Relaxed structures: Au4In2Sn

In Au4In2Sn, every Au atom was replaced by Ni, Cu or Ag. Each began in the structure of Au4In2Sn, and the atoms and the lattice relaxed within its symmetry.

Cu4In2Sn (R-3m), held on the lattice of Au4In2Sn, relaxed in PBEsol (VASP):
{"group": "R-3m", "cell": {"a": 3.529, "c": 40.748}, "sites": [["Cu", "6c", 0, 0, 0.1495], ["Cu", "6c", 0, 0, 0.3833], ["In", "6c", 0, 0, 0.2327], ["Sn", "3a", 0, 0, 0]]}
